Relaxed structures: CsAsF4

Films of CsAsF4 with (100) faces were cut to different thicknesses. Each has the bulk's composition, and bare surfaces. Indices refer to the conventional cell of the ordered crystal (C2). The in-plane lattice was held at the bulk's, and all atoms relaxed.

CsAsF4 (C2), relaxed in HSE06 (our DFT code):
{"group": "C2", "cell": {"a": 8.561, "b": 5.029, "c": 6.865, "beta": 114.16}, "sites": [["As", "2b", 0, 0.4811, 0.5], ["Cs", "2a", 0, 0.0067, 0], ["F", "4c", 0.1026, 0.5188, 0.8052], ["F", "4c", 0.1499, 0.7166, 0.4978]]}

CsAsF4 (C2), relaxed in PBEsol (our DFT code):
{"group": "C2", "cell": {"a": 8.311, "b": 4.957, "c": 6.77, "beta": 113.52}, "sites": [["As", "2b", 0, 0.4797, 0.5], ["Cs", "2a", 0, 0.0043, 0], ["F", "4c", 0.103, 0.514, 0.8108], ["F", "4c", 0.1557, 0.7234, 0.4984]]}

CsAsF4 (C2), relaxed in r2SCAN (our DFT code):
{"group": "C2", "cell": {"a": 8.446, "b": 4.952, "c": 6.768, "beta": 115.4}, "sites": [["As", "2b", 0, 0.4764, 0.5], ["Cs", "2a", 0, 0.0111, 0], ["F", "4c", 0.1004, 0.519, 0.8123], ["F", "4c", 0.1559, 0.7166, 0.5073]]}

CsAsF4 (C2), relaxed in WC (SIESTA):
{"group": "C2", "cell": {"a": 8.141, "b": 4.795, "c": 6.976, "beta": 114.16}, "sites": [["As", "2b", 0, 0.4726, 0.5], ["Cs", "2a", 0, 0.0021, 0], ["F", "4c", 0.097, 0.5065, 0.8089], ["F", "4c", 0.1649, 0.7356, 0.5115]]}

The (100) surface of CsAsF4 (C2), 7.6 Å film, relaxed in HSE06 (our DFT code):
12
Lattice="6.8577 0 0 0 5.0348 0 0 0 19.1836" pbc="T T F"
F 4.488 1.266 6.587
F 6.742 0.18 6.958
As 4.992 4.959 7.585
Cs 1.554 2.531 7.749
F 3.2 0.014 8.368
F 5.458 0.912 8.957
F 6.444 3.429 10.227
F 1.844 2.531 10.816
Cs 3.489 0.014 11.434
As 0.052 2.442 11.598
F 5.16 2.697 12.225
F 0.556 3.784 12.596

The (100) surface of CsAsF4 (C2), 7.6 Å film, relaxed in PBEsol (our DFT code):
12
Lattice="6.7699 0 0 0 4.958 0 0 0 19.1836" pbc="T T F"
F 4.497 1.157 6.575
F 0.028 0.125 7.054
Cs 1.634 2.484 7.748
As 5.032 4.871 7.71
F 3.215 0.007 8.47
F 5.465 1.067 8.986
F 6.285 3.546 10.197
F 1.765 2.486 10.713
Cs 3.345 0.005 11.436
As 6.718 2.392 11.474
F 4.951 2.604 12.13
F 0.482 3.636 12.609

The (100) surface of CsAsF4 (C2), 7.6 Å film, relaxed in r2SCAN (our DFT code):
12
Lattice="6.7684 0 0 0 4.9511 0 0 0 19.1836" pbc="T T F"
F 4.443 1.192 6.611
F 6.7 0.135 7.016
Cs 1.554 2.507 7.734
As 4.953 4.851 7.678
F 3.16 0.044 8.455
F 5.427 0.97 8.992
F 6.319 3.445 10.192
F 1.818 2.52 10.728
Cs 3.424 0.031 11.449
As 0.025 2.375 11.506
F 5.046 2.61 12.168
F 0.535 3.667 12.572

The (100) surface of CsAsF4 (C2), 11.4 Å film, relaxed in HSE06 (our DFT code):
18
Lattice="6.8577 0 0 0 5.0348 0 0 0 22.9919" pbc="T T F"
F 4.447 1.228 6.522
F 6.714 0.195 6.966
As 4.956 4.985 7.599
Cs 1.531 2.564 7.659
F 3.162 0.055 8.348
F 5.401 1.022 8.913
F 6.256 3.538 10.321
F 1.67 2.552 10.695
As 6.791 2.356 11.496
Cs 3.362 5.021 11.496
F 5.055 2.552 12.297
F 0.469 3.538 12.671
F 1.324 1.022 14.079
F 3.563 0.055 14.644
Cs 5.194 2.564 15.333
As 1.769 4.985 15.393
F 0.011 0.195 16.026
F 2.278 1.228 16.47

The (100) surface of CsAsF4 (C2), 11.4 Å film, relaxed in PBEsol (our DFT code):
18
Lattice="6.7699 0 0 0 4.958 0 0 0 22.9919" pbc="T T F"
F 4.52 1.156 6.568
F 0.048 0.123 7.067
Cs 1.654 2.492 7.72
As 5.043 4.882 7.723
F 3.227 0.029 8.462
F 5.479 1.094 8.984
F 6.165 3.565 10.317
F 1.69 2.526 10.686
Cs 3.319 0.003 11.496
As 6.704 2.355 11.496
F 4.949 2.526 12.306
F 0.474 3.565 12.675
F 1.16 1.094 14.008
F 3.412 0.029 14.53
Cs 4.985 2.492 15.272
As 1.596 4.882 15.269
F 6.591 0.123 15.925
F 2.119 1.156 16.424

The (100) surface of CsAsF4 (C2), 11.4 Å film, relaxed in r2SCAN (our DFT code):
18
Lattice="6.7684 0 0 0 4.9511 0 0 0 22.9919" pbc="T T F"
F 4.37 1.213 6.603
F 6.625 0.162 7.03
Cs 1.474 2.538 7.717
As 4.87 4.883 7.687
F 3.077 0.081 8.441
F 5.34 1.015 8.992
F 6.179 3.483 10.311
F 1.679 2.506 10.71
As 6.703 2.292 11.496
Cs 3.319 4.945 11.496
F 4.958 2.506 12.282
F 0.459 3.483 12.681
F 1.297 1.015 14
F 3.56 0.081 14.551
Cs 5.163 2.538 15.275
As 1.768 4.883 15.304
F 0.012 0.162 15.962
F 2.267 1.213 16.389

The (100) surface of CsAsF4 (C2), 11.4 Å film, relaxed in WC (SIESTA):
18
Lattice="6.9346 0 0 0 4.8088 0 0 0 22.9919" pbc="T T F"
F 4.69 1.118 6.619
F 0.086 0.083 7.24
Cs 1.732 2.399 7.778
As 5.192 4.697 7.847
F 3.308 4.795 8.513
F 5.553 1.149 9.109
F 6.364 3.536 10.289
F 1.743 2.429 10.718
Cs 3.4 0.001 11.496
As 6.867 2.27 11.496
F 5.058 2.429 12.274
F 0.436 3.536 12.703
F 1.247 1.149 13.882
F 3.492 4.795 14.478
As 1.608 4.697 15.145
Cs 5.068 2.399 15.213
F 6.715 0.083 15.752
F 2.111 1.118 16.373

The (100) surface of CsAsF4 (C2), 15.2 Å film, relaxed in HSE06 (our DFT code):
24
Lattice="6.8577 0 0 0 5.0348 0 0 0 26.8002" pbc="T T F"
F 4.48 1.253 6.47
F 6.739 0.2 6.906
As 4.98 4.991 7.53
Cs 1.546 2.567 7.622
F 3.183 0.058 8.277
F 5.425 1.006 8.862
F 6.263 3.518 10.26
F 1.689 2.555 10.659
Cs 3.39 5.034 11.407
As 6.808 2.387 11.482
F 5.08 2.6 12.277
F 0.493 3.624 12.596
F 1.055 1.107 14.205
F 3.326 0.082 14.523
As 1.598 4.904 15.318
Cs 5.016 2.517 15.393
F 6.717 0.037 16.141
F 2.143 1.001 16.54
F 2.981 3.524 17.938
F 5.223 2.575 18.523
Cs 0.003 0.05 19.179
As 3.426 2.474 19.27
F 1.667 2.718 19.894
F 3.926 3.77 20.33

The (100) surface of CsAsF4 (C2), 15.2 Å film, relaxed in PBEsol (our DFT code):
24
Lattice="6.7699 0 0 0 4.958 0 0 0 26.8002" pbc="T T F"
F 4.516 1.165 6.565
F 0.04 0.125 7.06
Cs 1.639 2.493 7.73
As 5.035 4.881 7.709
F 3.218 0.026 8.448
F 5.47 1.08 8.983
F 6.204 3.555 10.304
F 1.725 2.521 10.701
Cs 3.356 0.012 11.471
As 6.733 2.368 11.512
F 4.98 2.555 12.301
F 0.506 3.6 12.667
F 1.023 1.121 14.133
F 3.319 0.076 14.499
Cs 4.943 2.491 15.33
As 1.565 4.847 15.288
F 6.573 0.042 16.1
F 2.094 1.076 16.496
F 2.829 3.559 17.817
F 5.081 2.505 18.352
Cs 6.66 0.014 19.07
As 3.264 2.402 19.091
F 1.489 2.604 19.74
F 3.783 3.644 20.235

The (100) surface of CsAsF4 (C2), 15.2 Å film, relaxed in r2SCAN (our DFT code):
24
Lattice="6.7684 0 0 0 4.9511 0 0 0 26.8002" pbc="T T F"
F 4.486 1.179 6.572
F 6.744 0.144 7.031
Cs 1.585 2.526 7.71
As 4.986 4.87 7.681
F 3.187 0.07 8.426
F 5.443 1.029 8.969
F 6.208 3.5 10.289
F 1.715 2.535 10.707
Cs 3.352 0.029 11.469
As 6.733 2.34 11.502
F 4.989 2.557 12.275
F 0.489 3.567 12.648
F 1.04 1.091 14.152
F 3.308 0.082 14.525
Cs 4.945 2.505 15.331
As 1.564 4.816 15.298
F 6.581 0.06 16.093
F 2.089 1.025 16.512
F 2.854 3.505 17.832
F 5.11 2.545 18.375
Cs 6.711 0.05 19.091
As 3.31 2.395 19.119
F 1.553 2.62 19.77
F 3.811 3.655 20.228

The (100) surface of CsAsF4 (C2), 19.0 Å film, relaxed in HSE06 (our DFT code):
30
Lattice="6.8577 0 0 0 5.0348 0 0 0 30.6085" pbc="T T F"
F 4.463 1.264 6.43
F 6.722 0.209 6.859
As 4.964 4.999 7.486
Cs 1.532 2.573 7.573
F 3.168 0.065 8.235
F 5.412 1.01 8.819
F 6.257 3.523 10.208
F 1.677 2.555 10.611
As 6.794 2.381 11.423
Cs 3.369 5.033 11.368
F 5.059 2.592 12.21
F 0.472 3.607 12.552
F 1.062 1.089 14.141
F 3.344 0.088 14.486
Cs 5.044 2.537 15.304
As 1.615 4.936 15.304
F 6.744 0.088 16.123
F 2.168 1.089 16.467
F 2.757 3.607 18.056
F 5.028 2.592 18.399
As 3.294 2.381 19.185
Cs 6.719 5.033 19.24
F 1.553 2.555 19.997
F 3.83 3.523 20.4
F 4.675 1.01 21.79
F 0.062 0.065 22.373
Cs 1.698 2.573 23.035
As 5.124 4.999 23.123
F 3.365 0.209 23.75
F 5.625 1.264 24.179

The (100) surface of CsAsF4 (C2), 19.0 Å film, relaxed in PBEsol (our DFT code):
30
Lattice="6.7699 0 0 0 4.958 0 0 0 30.6085" pbc="T T F"
F 4.514 1.168 6.566
F 0.038 0.127 7.058
Cs 1.639 2.494 7.727
As 5.033 4.883 7.709
F 3.217 0.028 8.45
F 5.47 1.08 8.983
F 6.207 3.555 10.298
F 1.725 2.52 10.698
Cs 3.349 0.011 11.476
As 6.732 2.364 11.502
F 4.975 2.548 12.287
F 0.5 3.589 12.666
F 1.06 1.113 14.121
F 3.353 0.073 14.51
Cs 4.979 2.503 15.304
As 1.594 4.862 15.304
F 6.605 0.073 16.098
F 2.129 1.113 16.487
F 2.688 3.589 17.942
F 4.983 2.548 18.321
Cs 6.61 0.011 19.133
As 3.226 2.364 19.106
F 1.463 2.52 19.911
F 3.751 3.555 20.31
F 4.488 1.08 21.625
F 6.741 0.028 22.159
Cs 1.55 2.494 22.881
As 4.925 4.883 22.899
F 3.15 0.127 23.551
F 5.445 1.168 24.042

The (100) surface of CsAsF4 (C2), 19.0 Å film, relaxed in r2SCAN (our DFT code):
30
Lattice="6.7684 0 0 0 4.9511 0 0 0 30.6085" pbc="T T F"
F 4.483 1.177 6.568
F 6.743 0.145 7.025
Cs 1.587 2.526 7.704
As 4.987 4.872 7.68
F 3.188 0.071 8.427
F 5.445 1.035 8.963
F 6.21 3.508 10.284
F 1.713 2.537 10.703
Cs 3.345 0.03 11.471
As 6.729 2.338 11.491
F 4.982 2.555 12.26
F 0.482 3.555 12.649
F 1.073 1.079 14.123
F 3.344 0.089 14.529
Cs 4.978 2.522 15.304
As 1.594 4.836 15.304
F 6.612 0.089 16.079
F 2.114 1.079 16.485
F 2.706 3.555 17.96
F 4.974 2.555 18.348
Cs 6.611 0.03 19.138
As 3.227 2.338 19.117
F 1.475 2.537 19.906
F 3.746 3.508 20.324
F 4.511 1.035 21.646
F -0.001 0.071 22.182
Cs 1.601 2.526 22.904
As 4.969 4.872 22.929
F 3.213 0.145 23.584
F 5.473 1.177 24.04
